Cu2HfSe2Te (C2/m)

The starting structure is a calculated one from the Open Quantum Materials Database.

How was it computed?
The geometry is from HSE06 (420 eV cutoff) under symmetry constraints. Single-point runs followed with r2SCAN+rVV10. Values from r2SCAN and the machine-learned potential PET-OMat-S follow a separate relaxation.

Computing times, on virtual CPUs of a shared Intel Xeon server
Method | k-points | One run
HSE06 | 6×4×6 | 3 min on 12 CPUs
r2SCAN | 6×4×6 | 2.3 min on 4 CPUs
r2SCAN+rVV10 | 6×4×6 | 2.8 min on 2 CPUs
PET-OMat-S | n/a | under 1 s on 1 CPU
One run is the wall time to compute the 12-atom cell from scratch, at fixed geometry with those k-points, plus any analysis of its bands, orbitals and charges, which differs between methods. Semilocal runs correct the energies, forces and stresses of HSE06 for a coarse k-mesh, and a single run's time leaves them out.

Spin-orbit coupling is left out of the properties listed below, though the crystal holds Te.

Where are the atoms?
The crystal is monoclinic (C2/m). Its primitive cell in POSCAR format:
Cu2HfSe2Te
1.0
0 3.9772 0
-1.1385 0 7.1673
9.9066 -1.9886 0.0025
Cu Se Te Hf
4 4 2 2
Direct
0.0454 0.1588 0.0908
0.9546 0.8412 0.9092
0.29 0.572 0.58
0.71 0.428 0.42
0.082 0.8469 0.1641
0.918 0.1531 0.8359
0.4145 0.6617 0.8289
0.5855 0.3383 0.1711
0.2495 0.2148 0.4989
0.7505 0.7852 0.5011
0.3586 0.952 0.7172
0.6414 0.048 0.2828

What does the calculation predict?
Property | Method and value
Band gap (eV) | HSE06 gives 0.95, r2SCAN gives 0.43, r2SCAN+rVV10 gives 0.51
Formation energy (eV/atom) | HSE06 gives −0.831, r2SCAN gives −0.764, PET-OMat-S gives −0.657
Volume per atom (Å³) | HSE06 gives 23.53, r2SCAN gives 23.13, PET-OMat-S gives 23.47
Bulk modulus (GPa) | PET-OMat-S gives 40
Harmonic-mean electron mass (m_e) | r2SCAN gives 0.742
Harmonic-mean hole mass (m_e) | r2SCAN gives 0.28

In HSE06 the gap is indirect. PBEsol in a DFT program disagrees on the band gap, giving 0.07 eV.

What is known of its stability?
At 0 K, PET-OMat-S finds no imaginary vibration in a supercell of 24 atoms.